Sb6S2Te7 (C2/m)

The starting structure is that of Sb2Te3 (R-3m), with 2/9 of the Te replaced by S in one ordered arrangement.

We optimised the atoms and lattice with plane-wave HSE06, keeping the symmetry. For comparison we relaxed it with r2SCAN and the machine-learned potential PET-MAD-S 1.6+D3(BJ).

Computing times, on virtual CPUs of a shared AMD EPYC server
Method | k-points | One run
HSE06 | 6×6×6 | 84 s on 16 CPUs
r2SCAN | 6×6×6 | 97 s on 4 CPUs
HSE12 | 4×4×4 | 72 s on 8 CPUs
PET-MAD-S 1.6+D3(BJ) | n/a | under 1 s on 1 CPU
One run is the wall time to compute the 15-atom cell from scratch, at fixed geometry with those k-points, plus any analysis of its bands, orbitals and charges, which differs between methods. Semilocal runs correct the energies, forces and stresses of HSE12 for a coarse k-mesh, and a single run's time leaves them out.

Spin-orbit coupling is left out of the properties listed below, though the crystal holds Sb and Te. The formation energy's elemental references include the S8 molecule.

The crystal is monoclinic (C2/m). Its primitive cell in POSCAR format:
Sb6S2Te7
1.0
0 -4.1934 0
-10.9032 -2.0967 -0.0395
-1.3821 -2.0967 -10.7697
S Sb Te
2 6 7
Direct
0.9809 0.8013 0.2369
0.0191 0.1987 0.7631
0.4837 0.6778 0.3548
0.1972 0.3037 0.3019
0.8028 0.6963 0.6981
0.5163 0.3222 0.6452
0.134 0.6895 0.0425
0.866 0.3105 0.9575
0.7045 0.1522 0.4388
0.6687 0.4964 0.1663
0.2955 0.8478 0.5612
0 0.5 0.5
0.3786 0.1508 0.092
0.6214 0.8492 0.908
0.3313 0.5036 0.8337

At 0 K, PET-MAD-S 1.6+D3(BJ) finds it unstable, with imaginary vibration at the zone centre (down to 37i cm⁻¹).

Band gap (eV): HSE06 gives 0.55, r2SCAN gives 0.29
Formation energy (eV/atom): HSE06 gives −0.115, r2SCAN gives −0.134, PET-MAD-S 1.6+D3(BJ) gives −0.165
Volume per atom (Å³): HSE06 gives 32.81, r2SCAN gives 32.60, PET-MAD-S 1.6+D3(BJ) gives 31.04
Bulk modulus (GPa): PET-MAD-S 1.6+D3(BJ) gives 27

PBEsol in a DFT program disagrees on the band gap, giving 0.00 eV.